Orthorhombic Ta2RuNi5 from first principles

Ta2RuNi5 was derived from Ta2RuCo5 (Cmmm; itself made from TaCo3 by substitution) by replacing Co by Ni.

We optimised the atoms and lattice with plane-wave r2SCAN, keeping the symmetry. For comparison we relaxed it with the hybrid HSE06, PBEsol and the machine-learned potential SevenNet-l3i5.

Computing times, on virtual CPUs of a shared AMD EPYC server
Method | k-points | One run
r2SCAN | 7×7×10 | 82 s on 1 CPU
PBEsol | 7×7×10 | 50 s on 1 CPU
r2SCAN+rVV10 | 7×7×10 | 52 s on 1 CPU
HSE06 | 6×6×8 | 84 s on 8 CPUs
SevenNet-l3i5 | n/a | under 1 s on 1 CPU
One run is the wall time to compute the 8-atom cell from scratch, at fixed geometry with those k-points, plus any analysis of its bands, orbitals and charges, which differs between methods.

The properties listed below are for a state with no moment on Ni. HSE06 tends to make a metal's bands too wide and its moments too large, so a GGA is often nearer to measurement. The density of states is a broadened average over interpolated bands, and can be 20% or more from the value at the Fermi level itself.

Property | r2SCAN | HSE06 | PBEsol | SevenNet-l3i5
Formation energy (eV/atom) | −0.322 | −0.307 | −0.355 | −0.342
Volume per atom (Å³) | 12.45 | 12.38 | 12.33 | 12.94
Bulk modulus (GPa) | 250 | n/a | 254 | 221
Density of states within 0.4 eV of E_F (states/eV per atom) | 0.48 | 0.31 | 0.54 | n/a
Shear modulus (GPa) | 120 | n/a | 122 | 64
Debye temperature from elasticity (K) | 442 | n/a | 446 | 328

It has no band gap in r2SCAN, and the states at the Fermi level are mainly Ni d and Ta d. It has none in HSE06 either.

At 0 K, PBEsol finds no imaginary vibration at the zone centre.

The crystal is orthorhombic (Cmmm). Its primitive cell in extended XYZ format, in Å:
8
Lattice="3.7499 -3.6551 0 3.7499 3.6551 0 0 0 3.634" pbc="T T T"
Ni 0 0 1.817
Ni 1.814 0 0
Ni 1.875 -1.828 1.817
Ni 5.686 0 0
Ni 1.875 1.828 1.817
Ru 3.75 0 1.817
Ta 3.75 1.828 0
Ta 3.75 -1.828 0